Computed properties of Nb4CN3 (Cmm2)

This crystal was derived from Ta4CN3 (Cmm2; itself made from TaN by substitution) by replacing Ta by Nb.

The geometry is from r2SCAN (our DFT code, 500 eV cutoff) under symmetry constraints. Values from PBEsol (our DFT code) and the machine-learned potential PET-OMat-S follow a separate relaxation.

Computing times, on virtual CPUs of a shared AMD EPYC server
Method | k-points | One run
r2SCAN (our DFT code) | 10×10×8 | 1.8 min on 1 CPU
PBEsol (our DFT code) | 10×10×8 | 78 s on 1 CPU
SCAN+rVV10 (VASP) | 10×10×8 | not given
revTPSS (VASP) | 10×10×8 | not given
HSE06 (our DFT code) | 8×8×7 | 1.8 min on 4 CPUs
PET-OMat-S | n/a | under 1 s on 1 CPU
PBEsol+DMFT (w2dynamics) | 10×10×8 | not given
One run is the wall time to compute the 8-atom cell from scratch, at fixed geometry with those k-points, plus any analysis of its bands, orbitals and charges, which differs between methods. DMFT's k-points and times are for primitive cells, which can have fewer atoms, and one run covers its bands and all the iterations of its loop.

The formation energy's elemental references include diamond-cubic C. The resistivity is only the part that phonons cause in a perfect, ordered crystal, by the Boltzmann equation with harmonic phonons and no thermal expansion. In tests, half of 74 compounds measured 1.1 to 2 times r2SCAN's value, or 1.2 to 2.1 times PBEsol's, in part from their defects. A quarter measured more, carbides often several times as much, and a few about a third less than was computed. The mean over directions is the inverse of the mean conductivity, and is near a polycrystal's value.

The crystal is orthorhombic, Cmm2 (No. 35), with a = 5.729 Å, b = 5.957 Å, c = 5.158 Å. Its sites are C 2b (0, 1/2, 0.170); N 2a (0, 0, 0.166), 4e (0, 0.249, 0.665); Nb 4c (1/4, 1/4, 0.001), 4d (0.251, 0, 0.499).

Method | Formation energy (eV/atom) | Volume per atom (Å³) | Resistivity from phonons at 300 K (mean over directions), in μΩ cm | Bulk modulus (GPa)
r2SCAN | −1.090 | 11.00 | 20.7 | n/a
PBEsol | −1.081 | 10.79 | 16.9 | 324
PET-OMat-S | −0.953 | 11.26 | n/a | 298

It has no band gap in r2SCAN, and the states at the Fermi level are mainly Nb d. It has none in HSE06 either. Dynamical mean-field theory (PBEsol+DMFT in w2dynamics; U = 3.1 eV and J = 0.48 eV on Nb d; a static U of 6 eV on N p) describes the paramagnet at 600 K. Such results depend on U and J, and some true Mott insulators stay metals. The paramagnet is a Fermi liquid. It has a mass enhancement of 1.1 and no large unscreened d moment.

At 0 K, r2SCAN finds no imaginary vibration in a supercell of 144 atoms.